Crystal record: La2ZnGe3Si3 (Amm2)

This crystal was built from La2AgGe3Si3 (Amm2; itself made from Tb2CuGe6 by substitution) by replacing Ag by Zn.

The geometry is from PBEsol (VASP, 500 eV cutoff) under symmetry constraints. Values from the machine-learned potential SevenNet-0 follow a separate relaxation.

Computing times, on virtual CPUs of a shared server
Method | k-points | One run
PBEsol (VASP) | 8×8×8 | 4.1 min on 4 CPUs
SevenNet-0 | n/a | under 1 s on 1 CPU
One run is the wall time to compute the 9-atom cell from scratch, at fixed geometry with those k-points, plus any analysis of its bands, orbitals and charges, which differs between methods.

A machine-learned potential finds that this structure, once disturbed, distorts and gains at least 33 meV per atom. The density of states is a broadened average over interpolated bands, and can be 20% or more from the value at the Fermi level itself.

The crystal is orthorhombic (Amm2). Its primitive cell in JSON:
{"lattice_angstrom": [[0.0, -4.0467, 0.0], [4.1966, 0.0, 0.0], [0.0, 2.0234, 10.8986]], "species": ["Si", "Si", "Si", "Ge", "Ge", "Ge", "Zn", "La", "La"], "fractional": [[0.6028, 0.0, 0.2056], [0.4455, 0.5, 0.8909], [0.8869, 0.5, 0.7739], [0.7131, 0.0, 0.4262], [0.1009, 0.5, 0.2019], [0.2132, 0.5, 0.4263], [0.7782, 0.5, 0.5564], [0.9967, 0.0, 0.9935], [0.3316, 0.0, 0.6633]]}

Property | PBEsol | SevenNet-0
Formation energy (eV/atom) | −0.399 | −0.393
Volume per atom (Å³) | 20.56 | 21.26
Density of states at E_F (states/eV per atom) | 0.29 | n/a

It has no band gap in PBEsol.

At 0 K, SevenNet-0 finds it unstable, with imaginary vibration at the zone centre (down to 104i cm⁻¹).